Monoclinic Hf4S6TeSe from first principles

Hf4S6TeSe was derived from Sn2S3Se (Pm; itself made from SnS2 by substitution) by replacing 50% of the Se by Te in an ordered pattern, then replacing Sn by Hf.

Method
PBE+D3(BJ): plane-wave DFT, gave the structure

Computing times, on virtual CPUs of a shared Intel Xeon (Granite Rapids) server
Method | k-points | One run
PBE+D3(BJ) | 5×9×3 | 4.9 min on 1 CPU
r2SCAN+rVV10 | 5×9×3 | 3.3 min on 2 CPUs
One run is the wall time to compute the 12-atom cell from scratch, at fixed geometry with those k-points, plus any analysis of its bands, orbitals and charges, which differs between methods.

The density of states is a broadened average over interpolated bands, and can be 20% or more from the value at the Fermi level itself. The formation energy's elemental references include the S8 molecule. A review of the runs doubts the density of states, as the average over energy may be centred away from the program's own Fermi level.

Structure
The crystal is monoclinic, Pm (No. 6), with a = 6.329 Å, b = 3.651 Å, c = 12.220 Å, β = 91.4°. Its sites are S 1a (0.670, 0, 0.2467), 1b (0.817, 1/2, 0.7727), 1a (0.997, 0, 0.0085), 1a (0.016, 0, 0.4809), 1b (0.173, 1/2, 0.2458), 1b (0.493, 1/2, 0.0051); Te 1a (0.316, 0, 0.7340); Se 1b (0.518, 1/2, 0.4967); Hf 1b (0.846, 1/2, 0.3634), 1a (0.662, 0, 0.8908), 1a (0.342, 0, 0.3616), 1b (0.150, 1/2, 0.8938).

Properties
Property | PBE+D3(BJ)
Formation energy (eV/atom) | −1.524
Volume per atom (Å³) | 23.52
Density of states within 0.4 eV of E_F (states/eV per atom) | 0.10

It has no band gap in PBE+D3(BJ), and the states at the Fermi level are mainly Hf d and Te p.